Relaxed structures: ZnS

A uniaxial stress strained ZnS along [1-100]. Positive strain is tensile. The atoms and the rest of the lattice relaxed, so that the only stress is the imposed one.

ZnS (P63mc), +0.75% uniaxial strain along [1-100], relaxed in r2SCAN (VASP):
{"group": "Cmc2_1", "cell": {"a": 3.799, "b": 6.65, "c": 49.695}, "sites": [["S", "4a", 0, 0.0001, 0.9531], ["S", "4a", 0, 0.0009, 0.6406], ["S", "4a", 0, 0.0017, 0.828], ["S", "4a", 0, 0.3294, 0.3905], ["S", "4a", 0, 0.3325, 0.2031], ["S", "4a", 0, 0.333, 0.0156], ["S", "4a", 0, 0.334, 0.5781], ["S", "4a", 0, 0.3343, 0.7655], ["Zn", "4a", 0, 0.0004, 0.1876], ["Zn", "4a", 0, 0.0008, 0.0001], ["Zn", "4a", 0, 0.0027, 0.8749], ["Zn", "4a", 0, 0.3321, 0.4375], ["Zn", "4a", 0, 0.333, 0.6251], ["Zn", "4a", 0, 0.3336, 0.8125], ["Zn", "4a", 0, 0.3337, 0.25], ["Zn", "4a", 0, 0.3339, 0.0626]]}

ZnS (P63mc), +0.75% uniaxial strain along [1-100], relaxed in PBEsol (GPAW):
{"group": "Cmc2_1", "cell": {"a": 3.776, "b": 6.608, "c": 49.4}, "sites": [["S", "4a", 0, 0.0006, 0.6406], ["S", "4a", 0, 0.0012, 0.9532], ["S", "4a", 0, 0.002, 0.828], ["S", "4a", 0, 0.3297, 0.3905], ["S", "4a", 0, 0.3326, 0.2031], ["S", "4a", 0, 0.3335, 0.0156], ["S", "4a", 0, 0.3337, 0.5781], ["S", "4a", 0, 0.3345, 0.7655], ["Zn", "4a", 0, 0.0005, 0.1875], ["Zn", "4a", 0, 0.0014, 0.0001], ["Zn", "4a", 0, 0.0022, 0.8749], ["Zn", "4a", 0, 0.3308, 0.4375], ["Zn", "4a", 0, 0.3327, 0.6251], ["Zn", "4a", 0, 0.3335, 0.25], ["Zn", "4a", 0, 0.3339, 0.8125], ["Zn", "4a", 0, 0.3342, 0.0626]]}

ZnS (P63mc), +1.5% uniaxial strain along [1-100], relaxed in r2SCAN (VASP):
{"group": "Cmc2_1", "cell": {"a": 3.789, "b": 6.7, "c": 49.632}, "sites": [["S", "4a", 0, 0.0014, 0.9531], ["S", "4a", 0, 0.0027, 0.6406], ["S", "4a", 0, 0.0058, 0.8279], ["S", "4a", 0, 0.3253, 0.3904], ["S", "4a", 0, 0.3301, 0.203], ["S", "4a", 0, 0.3319, 0.0156], ["S", "4a", 0, 0.3357, 0.5781], ["S", "4a", 0, 0.3373, 0.7655], ["Zn", "4a", 0, 0.0008, 0.6876], ["Zn", "4a", 0, 0.0008, 0.0001], ["Zn", "4a", 0, 0.0054, 0.8749], ["Zn", "4a", 0, 0.3296, 0.4375], ["Zn", "4a", 0, 0.3319, 0.2501], ["Zn", "4a", 0, 0.3332, 0.0627], ["Zn", "4a", 0, 0.3337, 0.6251], ["Zn", "4a", 0, 0.3366, 0.8125]]}

ZnS (P63mc), +1.5% uniaxial strain along [1-100], relaxed in PBEsol (GPAW):
{"group": "Cmc2_1", "cell": {"a": 3.766, "b": 6.657, "c": 49.321}, "sites": [["S", "4a", 0, 0.0012, 0.6405], ["S", "4a", 0, 0.0024, 0.9531], ["S", "4a", 0, 0.0039, 0.828], ["S", "4a", 0, 0.3262, 0.3904], ["S", "4a", 0, 0.3319, 0.203], ["S", "4a", 0, 0.3336, 0.0156], ["S", "4a", 0, 0.3341, 0.5781], ["S", "4a", 0, 0.3355, 0.7655], ["Zn", "4a", 0, 0.0011, 0.1876], ["Zn", "4a", 0, 0.0028, 0.0001], ["Zn", "4a", 0, 0.0044, 0.875], ["Zn", "4a", 0, 0.3284, 0.4376], ["Zn", "4a", 0, 0.332, 0.6251], ["Zn", "4a", 0, 0.3337, 0.2501], ["Zn", "4a", 0, 0.3346, 0.8125], ["Zn", "4a", 0, 0.335, 0.0626]]}

ZnS (P63mc), +2.25% uniaxial strain along [1-100], relaxed in r2SCAN (VASP):
{"group": "Cmc2_1", "cell": {"a": 3.777, "b": 6.749, "c": 49.563}, "sites": [["S", "4a", 0, 0.004, 0.6405], ["S", "4a", 0, 0.0128, 0.9531], ["S", "4a", 0, 0.0141, 0.8279], ["S", "4a", 0, 0.3119, 0.3904], ["S", "4a", 0, 0.3264, 0.2029], ["S", "4a", 0, 0.3334, 0.5781], ["S", "4a", 0, 0.3406, 0.0156], ["S", "4a", 0, 0.3432, 0.7654], ["Zn", "4a", 0, 0.0032, 0.6876], ["Zn", "4a", 0, 0.0114, 0.0002], ["Zn", "4a", 0, 0.0177, 0.875], ["Zn", "4a", 0, 0.3167, 0.4376], ["Zn", "4a", 0, 0.3274, 0.25], ["Zn", "4a", 0, 0.3337, 0.6252], ["Zn", "4a", 0, 0.3367, 0.0627], ["Zn", "4a", 0, 0.3432, 0.8125]]}

ZnS (P63mc), +2.25% uniaxial strain along [1-100], relaxed in PBEsol (GPAW):
{"group": "Cmc2_1", "cell": {"a": 3.755, "b": 6.706, "c": 49.24}, "sites": [["S", "4a", 0, 0.0015, 0.6405], ["S", "4a", 0, 0.0063, 0.9531], ["S", "4a", 0, 0.0084, 0.8279], ["S", "4a", 0, 0.3198, 0.3904], ["S", "4a", 0, 0.3303, 0.203], ["S", "4a", 0, 0.3331, 0.578], ["S", "4a", 0, 0.336, 0.0155], ["S", "4a", 0, 0.3385, 0.7654], ["Zn", "4a", 0, 0.0007, 0.1876], ["Zn", "4a", 0, 0.0064, 0.0002], ["Zn", "4a", 0, 0.0095, 0.875], ["Zn", "4a", 0, 0.3233, 0.4376], ["Zn", "4a", 0, 0.3312, 0.6251], ["Zn", "4a", 0, 0.332, 0.2501], ["Zn", "4a", 0, 0.3372, 0.0627], ["Zn", "4a", 0, 0.3378, 0.8126]]}

ZnS (P63mc), +2.25% uniaxial strain along [1-100], other dimensions held, relaxed in r2SCAN (VASP):
{"group": "Cmc2_1", "cell": {"a": 3.811, "b": 6.749, "c": 49.781}, "sites": [["S", "4a", 0, 0.0035, 0.953], ["S", "4a", 0, 0.0053, 0.6405], ["S", "4a", 0, 0.0077, 0.8279], ["S", "4a", 0, 0.3241, 0.3904], ["S", "4a", 0, 0.3273, 0.203], ["S", "4a", 0, 0.3313, 0.0155], ["S", "4a", 0, 0.3373, 0.578], ["S", "4a", 0, 0.3401, 0.7655], ["Zn", "4a", 0, 0.0003, 0.0001], ["Zn", "4a", 0, 0.0036, 0.6876], ["Zn", "4a", 0, 0.0064, 0.875], ["Zn", "4a", 0, 0.327, 0.4376], ["Zn", "4a", 0, 0.329, 0.2501], ["Zn", "4a", 0, 0.3318, 0.0626], ["Zn", "4a", 0, 0.3362, 0.6251], ["Zn", "4a", 0, 0.3385, 0.8126]]}

ZnS (P63mc), +2.25% uniaxial strain along [1-100], other dimensions held, relaxed in PBEsol (GPAW):
{"group": "Cmc2_1", "cell": {"a": 3.787, "b": 6.706, "c": 49.48}, "sites": [["S", "4a", 0, 0.0012, 0.6405], ["S", "4a", 0, 0.0026, 0.9531], ["S", "4a", 0, 0.0043, 0.8279], ["S", "4a", 0, 0.3256, 0.3904], ["S", "4a", 0, 0.3318, 0.203], ["S", "4a", 0, 0.3337, 0.0155], ["S", "4a", 0, 0.3341, 0.578], ["S", "4a", 0, 0.3357, 0.7655], ["Zn", "4a", 0, 0.0011, 0.1876], ["Zn", "4a", 0, 0.003, 0.0002], ["Zn", "4a", 0, 0.0048, 0.875], ["Zn", "4a", 0, 0.3281, 0.4376], ["Zn", "4a", 0, 0.332, 0.6251], ["Zn", "4a", 0, 0.3337, 0.2501], ["Zn", "4a", 0, 0.3348, 0.8126], ["Zn", "4a", 0, 0.3351, 0.0627]]}
